Relaxed structures: CaBr2

Biaxial strain was applied to CaBr2 in the (100) plane. Positive strain is tensile. The atoms and the rest of the lattice relaxed, so that the only stress is the imposed one.

CaBr2 (Pnnm), relaxed in vdW-DF-cx (SIESTA):
{"group": "Pnnm", "cell": {"a": 6.491, "b": 6.895, "c": 4.322}, "sites": [["Br", "4g", 0.2496, 0.8506, 0.5], ["Ca", "2a", 0, 0, 0]]}

CaBr2 (Pnnm), -2.4% biaxial strain in the (100) plane, relaxed in PBEsol (GPAW):
{"group": "Pnnm", "cell": {"a": 6.683, "b": 6.686, "c": 4.201}, "sites": [["Br", "4g", 0.2459, 0.8488, 0.5], ["Ca", "2a", 0, 0, 0]]}

CaBr2 (Pnnm), -2.4% biaxial strain in the (100) plane, relaxed in vdW-DF-cx (SIESTA):
{"group": "Pnnm", "cell": {"a": 6.668, "b": 6.729, "c": 4.218}, "sites": [["Br", "4g", 0.2458, 0.3574, 0], ["Ca", "2a", 0, 0, 0]]}

CaBr2 (Pnnm), -1.2% biaxial strain in the (100) plane, relaxed in PBEsol (GPAW):
{"group": "Pnnm", "cell": {"a": 6.596, "b": 6.768, "c": 4.253}, "sites": [["Br", "4g", 0.2431, 0.8455, 0.5], ["Ca", "2a", 0, 0, 0]]}

CaBr2 (Pnnm), -1.2% biaxial strain in the (100) plane, relaxed in vdW-DF-cx (SIESTA):
{"group": "Pnnm", "cell": {"a": 6.581, "b": 6.811, "c": 4.27}, "sites": [["Br", "4g", 0.2481, 0.3539, 0], ["Ca", "2a", 0, 0, 0]]}

CaBr2 (Pnnm), +1.2% biaxial strain in the (100) plane, relaxed in PBEsol (GPAW):
{"group": "Pnnm", "cell": {"a": 6.414, "b": 6.933, "c": 4.356}, "sites": [["Br", "4g", 0.2378, 0.8398, 0.5], ["Ca", "2a", 0, 0, 0]]}

CaBr2 (Pnnm), +1.2% biaxial strain in the (100) plane, relaxed in vdW-DF-cx (SIESTA):
{"group": "Pnnm", "cell": {"a": 6.405, "b": 6.977, "c": 4.374}, "sites": [["Br", "4g", 0.2469, 0.8474, 0.5], ["Ca", "2a", 0, 0, 0]]}

CaBr2 (Pnnm), +2.4% biaxial strain in the (100) plane, relaxed in PBEsol (GPAW):
{"group": "Pnnm", "cell": {"a": 6.32, "b": 7.015, "c": 4.408}, "sites": [["Br", "4g", 0.2353, 0.8375, 0.5], ["Ca", "2a", 0, 0, 0]]}

CaBr2 (Pnnm), +2.4% biaxial strain in the (100) plane, relaxed in PBE+D3(BJ) (VASP):
{"group": "Pnnm", "cell": {"a": 6.292, "b": 7.05, "c": 4.4}, "sites": [["Br", "4g", 0.2425, 0.8415, 0.5], ["Ca", "2a", 0, 0, 0]]}

CaBr2 (Pnnm), +2.4% biaxial strain in the (100) plane, relaxed in r2SCAN (VASP):
{"group": "Pnnm", "cell": {"a": 6.406, "b": 7.103, "c": 4.447}, "sites": [["Br", "4g", 0.2324, 0.8342, 0.5], ["Ca", "2a", 0, 0, 0]]}

CaBr2 (Pnnm), +2.4% biaxial strain in the (100) plane, relaxed in vdW-DF-cx (SIESTA):
{"group": "Pnnm", "cell": {"a": 6.313, "b": 7.06, "c": 4.426}, "sites": [["Br", "4g", 0.2447, 0.8448, 0.5], ["Ca", "2a", 0, 0, 0]]}

CaBr2 (Pnnm), +2.4% biaxial strain in the (100) plane, other dimensions held, relaxed in PBEsol (GPAW):
{"group": "Pnnm", "cell": {"a": 6.506, "b": 7.015, "c": 4.408}, "sites": [["Br", "4g", 0.2251, 0.8299, 0.5], ["Ca", "2a", 0, 0, 0]]}

CaBr2 (Pnnm), +2.4% biaxial strain in the (100) plane, other dimensions held, relaxed in vdW-DF-cx (SIESTA):
{"group": "Pnnm", "cell": {"a": 6.492, "b": 7.06, "c": 4.426}, "sites": [["Br", "4g", 0.239, 0.8417, 0.5], ["Ca", "2a", 0, 0, 0]]}
